Relaxed structures: Ba2SnO4

The outermost plane of Ba on both faces of a (001) film of Ba2SnO4 was replaced by Sr or Pb. The film has 14 atoms in its cell. They relaxed, at the in-plane lattice that an earlier step gave it.

A (001) film of Ba2SnO4, about 13 Å thick, relaxed in PBEsol (VASP):
14
Lattice="4.1632 0 0 0 4.1632 0 0 0 23.782" pbc="T T F"
O 2.082 2.082 6.515
Ba 0 0 6.648
O 2.082 0 8.567
O 0 2.082 8.567
Sn 2.082 2.082 8.562
Ba 0 0 10.511
O 2.082 2.082 10.642
O 0 0 13.14
Ba 2.082 2.082 13.271
Sn 0 0 15.22
O 2.082 0 15.215
O 0 2.082 15.215
Ba 2.082 2.082 17.134
O 0 0 17.267

A (001) film of Ba2SnO4, about 13 Å thick, with Sr for the outermost Ba, relaxed in PBEsol (VASP):
14
Lattice="4.1632 0 0 0 4.1632 0 0 0 23.7537" pbc="T T F"
O 2.082 2.082 6.52
Sr 0 0 6.813
O 2.082 0 8.539
O 0 2.082 8.539
Sn 2.082 2.082 8.54
Ba 0 0 10.503
O 2.082 2.082 10.628
O 0 0 13.126
Ba 2.082 2.082 13.251
Sn 0 0 15.214
O 2.082 0 15.214
O 0 2.082 15.214
Sr 2.082 2.082 16.941
O 0 0 17.233

A (001) film of Ba2SnO4, about 13 Å thick, with Pb for the outermost Ba, relaxed in PBEsol (VASP):
14
Lattice="4.1632 0 0 0 4.1632 0 0 0 23.7537" pbc="T T F"
O 2.082 2.082 6.547
Pb 0 0 6.76
Sn 2.082 2.082 8.543
O 2.082 0 8.559
O 0 2.082 8.559
Ba 0 0 10.501
O 2.082 2.082 10.63
O 0 0 13.124
Ba 2.082 2.082 13.253
Sn 0 0 15.21
O 2.082 0 15.195
O 0 2.082 15.195
Pb 2.082 2.082 16.993
O 0 0 17.207
